Relaxed structures: NaCdPS4

In NaCdPS4, every S atom was replaced by O, Se or Te. Each began in the structure of NaCdPS4, and the atoms and the lattice relaxed within its symmetry.

NaCdPS4 (I-4), relaxed in r2SCAN (our DFT code):
{"group": "I-4", "cell": {"a": 6.428, "c": 9.032}, "sites": [["Cd", "2b", 0, 0, 0.5], ["Na", "2a", 0, 0, 0], ["P", "2d", 0, 0.5, 0.75], ["S", "8g", 0.1842, 0.2929, 0.6375]]}

NaCdPS4 (I-4), relaxed in vdW-DF3-opt2 (Quantum ESPRESSO):
{"group": "I-4", "cell": {"a": 6.37, "c": 9.045}, "sites": [["Cd", "2b", 0, 0, 0.5], ["Na", "2a", 0, 0, 0], ["P", "2d", 0, 0.5, 0.75], ["S", "8g", 0.1914, 0.2878, 0.641]]}

NaCdPS4 (I-4), relaxed in LDA (GPAW):
{"group": "I-4", "cell": {"a": 6.269, "c": 8.842}, "sites": [["Cd", "2b", 0, 0, 0.5], ["Na", "2a", 0, 0, 0], ["P", "2d", 0, 0.5, 0.75], ["S", "8g", 0.1911, 0.285, 0.6404]]}

NaCdPO4 (I-4), relaxed in PBEsol (our DFT code):
{"group": "I-4", "cell": {"a": 5.31, "c": 7.674}, "sites": [["Cd", "2b", 0, 0, 0.5], ["Na", "2a", 0, 0, 0], ["O", "8g", 0.1613, 0.3184, 0.6373], ["P", "2d", 0, 0.5, 0.75]]}

NaCdPO4 (I-4), relaxed in vdW-DF3-opt2 (Quantum ESPRESSO):
{"group": "I-4", "cell": {"a": 5.324, "c": 7.655}, "sites": [["Cd", "2b", 0, 0, 0.5], ["Na", "2a", 0, 0, 0], ["O", "8g", 0.1638, 0.3203, 0.6371], ["P", "2d", 0, 0.5, 0.75]]}

NaCdPO4 (I-4), relaxed in LDA (GPAW):
{"group": "I-4", "cell": {"a": 5.242, "c": 7.531}, "sites": [["Cd", "2b", 0, 0, 0.5], ["Na", "2a", 0, 0, 0], ["O", "8g", 0.1648, 0.3175, 0.6357], ["P", "2d", 0, 0.5, 0.75]]}

NaCdPSe4 (I-4), relaxed in PBEsol (our DFT code):
{"group": "I-4", "cell": {"a": 6.656, "c": 9.43}, "sites": [["Cd", "2b", 0, 0, 0.5], ["Na", "2a", 0, 0, 0], ["P", "2d", 0, 0.5, 0.75], ["Se", "8g", 0.1959, 0.2779, 0.6423]]}

NaCdPSe4 (I-4), relaxed in vdW-DF3-opt2 (Quantum ESPRESSO):
{"group": "I-4", "cell": {"a": 6.619, "c": 9.543}, "sites": [["Cd", "2b", 0, 0, 0.5], ["Na", "2a", 0, 0, 0], ["P", "2d", 0, 0.5, 0.75], ["Se", "8g", 0.2013, 0.2772, 0.6437]]}

NaCdPSe4 (I-4), relaxed in LDA (GPAW):
{"group": "I-4", "cell": {"a": 6.518, "c": 9.294}, "sites": [["Cd", "2b", 0, 0, 0.5], ["Na", "2a", 0, 0, 0], ["P", "2d", 0, 0.5, 0.75], ["Se", "8g", 0.2021, 0.2737, 0.644]]}

NaCdPTe4 (I-4), relaxed in PBEsol (our DFT code):
{"group": "I-4", "cell": {"a": 7.107, "c": 10.073}, "sites": [["Cd", "2b", 0, 0, 0.5], ["Na", "2a", 0, 0, 0], ["P", "2d", 0, 0.5, 0.75], ["Te", "8g", 0.2062, 0.2641, 0.6453]]}

NaCdPTe4 (I-4), relaxed in vdW-DF3-opt2 (Quantum ESPRESSO):
{"group": "I-4", "cell": {"a": 7.066, "c": 10.254}, "sites": [["Cd", "2b", 0, 0, 0.5], ["Na", "2a", 0, 0, 0], ["P", "2d", 0, 0.5, 0.75], ["Te", "8g", 0.2132, 0.2618, 0.6471]]}

NaCdPTe4 (I-4), relaxed in LDA (GPAW):
{"group": "I-4", "cell": {"a": 6.934, "c": 9.914}, "sites": [["Cd", "2b", 0, 0, 0.5], ["Na", "2a", 0, 0, 0], ["P", "2d", 0, 0.5, 0.75], ["Te", "8g", 0.2131, 0.2586, 0.6481]]}

NaCdPSe4 (I-4), held on the lattice of NaCdPS4, relaxed in r2SCAN (our DFT code):
{"group": "I-4", "cell": {"a": 6.427, "c": 9.035}, "sites": [["Cd", "2b", 0, 0, 0.5], ["Na", "2a", 0, 0, 0], ["P", "2d", 0, 0.5, 0.75], ["Se", "8g", 0.2124, 0.2713, 0.6487]]}

NaCdPSe4 (I-4), held on the lattice of NaCdPS4, relaxed in PBEsol (our DFT code):
{"group": "I-4", "cell": {"a": 6.376, "c": 9.0}, "sites": [["Cd", "2b", 0, 0, 0.5], ["Na", "2a", 0, 0, 0], ["P", "2d", 0, 0.5, 0.75], ["Se", "8g", 0.2153, 0.265, 0.6529]]}

NaCdPSe4 (I-4), held on the lattice of NaCdPS4, relaxed in vdW-DF3-opt2 (Quantum ESPRESSO):
{"group": "I-4", "cell": {"a": 6.369, "c": 9.043}, "sites": [["Cd", "2b", 0, 0, 0.5], ["Na", "2a", 0, 0, 0], ["P", "2d", 0, 0.5, 0.75], ["Se", "8g", 0.2191, 0.2647, 0.6536]]}

NaCdPSe4 (I-4), held on the lattice of NaCdPS4, relaxed in LDA (GPAW):
{"group": "I-4", "cell": {"a": 6.269, "c": 8.844}, "sites": [["Cd", "2b", 0, 0, 0.5], ["Na", "2a", 0, 0, 0], ["P", "2d", 0, 0.5, 0.75], ["Se", "8g", 0.2207, 0.2605, 0.6553]]}
